Relaxed structures: ScCuO2

Shear strain was applied to ScCuO2 between [1-100] and [11-20]. The strain is the decrease of the right angle between them, in hundredths of a radian. Only the atoms relaxed in the strained cells.

ScCuO2 (P63/mmc), +1.2% shear strain between [1-100] and [11-20], relaxed in HSE06 (VASP):
{"group": "P2_1/m", "cell": {"a": 3.213, "b": 11.4, "c": 3.229, "beta": 119.48}, "sites": [["Cu", "2e", 0.3337, 0.25, 0.6658], ["O", "4f", 0.3334, 0.0889, 0.6657], ["Sc", "2a", 0, 0, 0]]}

ScCuO2 (P63/mmc), +1.2% shear strain between [1-100] and [11-20], relaxed in PBEsol (Quantum ESPRESSO):
{"group": "P2_1/m", "cell": {"a": 3.183, "b": 11.303, "c": 3.2, "beta": 119.48}, "sites": [["Cu", "2e", 0.3334, 0.25, 0.666], ["O", "4f", 0.3334, 0.0894, 0.6654], ["Sc", "2a", 0, 0, 0]]}

ScCuO2 (P63/mmc), +1.2% shear strain between [1-100] and [11-20], relaxed in r2SCAN (VASP):
{"group": "P2_1/m", "cell": {"a": 3.208, "b": 11.393, "c": 3.225, "beta": 119.48}, "sites": [["Cu", "2e", 0.3334, 0.25, 0.6664], ["O", "4f", 0.3334, 0.0895, 0.6655], ["Sc", "2a", 0, 0, 0]]}

ScCuO2 (P63/mmc), +2.4% shear strain between [1-100] and [11-20], relaxed in HSE06 (VASP):
{"group": "P2_1/m", "cell": {"a": 3.196, "b": 11.4, "c": 3.23, "beta": 118.97}, "sites": [["Cu", "2e", 0.3338, 0.25, 0.6653], ["O", "4f", 0.3335, 0.0889, 0.6647], ["Sc", "2a", 0, 0, 0]]}

ScCuO2 (P63/mmc), +2.4% shear strain between [1-100] and [11-20], relaxed in PBEsol (Quantum ESPRESSO):
{"group": "P2_1/m", "cell": {"a": 3.167, "b": 11.303, "c": 3.2, "beta": 118.97}, "sites": [["Cu", "2e", 0.3336, 0.25, 0.6654], ["O", "4f", 0.3335, 0.0894, 0.6641], ["Sc", "2a", 0, 0, 0]]}

ScCuO2 (P63/mmc), +2.4% shear strain between [1-100] and [11-20], relaxed in r2SCAN (VASP):
{"group": "P2_1/m", "cell": {"a": 3.191, "b": 11.393, "c": 3.225, "beta": 118.97}, "sites": [["Cu", "2e", 0.3334, 0.25, 0.6662], ["O", "4f", 0.3335, 0.0895, 0.6644], ["Sc", "2a", 0, 0, 0]]}

ScCuO2 (P63/mmc), +3.6% shear strain between [1-100] and [11-20], relaxed in HSE06 (VASP):
{"group": "P2_1/m", "cell": {"a": 3.179, "b": 11.4, "c": 3.23, "beta": 118.44}, "sites": [["Cu", "2e", 0.3337, 0.25, 0.6648], ["O", "4f", 0.3337, 0.0889, 0.6638], ["Sc", "2a", 0, 0, 0]]}

ScCuO2 (P63/mmc), +3.6% shear strain between [1-100] and [11-20], relaxed in PBEsol (Quantum ESPRESSO):
{"group": "P2_1/m", "cell": {"a": 3.15, "b": 11.303, "c": 3.2, "beta": 118.44}, "sites": [["Cu", "2e", 0.3337, 0.25, 0.6649], ["O", "4f", 0.3337, 0.0894, 0.6629], ["Sc", "2a", 0, 0, 0]]}

ScCuO2 (P63/mmc), +3.6% shear strain between [1-100] and [11-20], relaxed in r2SCAN (VASP):
{"group": "P2_1/m", "cell": {"a": 3.175, "b": 11.393, "c": 3.225, "beta": 118.44}, "sites": [["Cu", "2e", 0.3332, 0.25, 0.6657], ["O", "4f", 0.3336, 0.0895, 0.6633], ["Sc", "2a", 0, 0, 0]]}
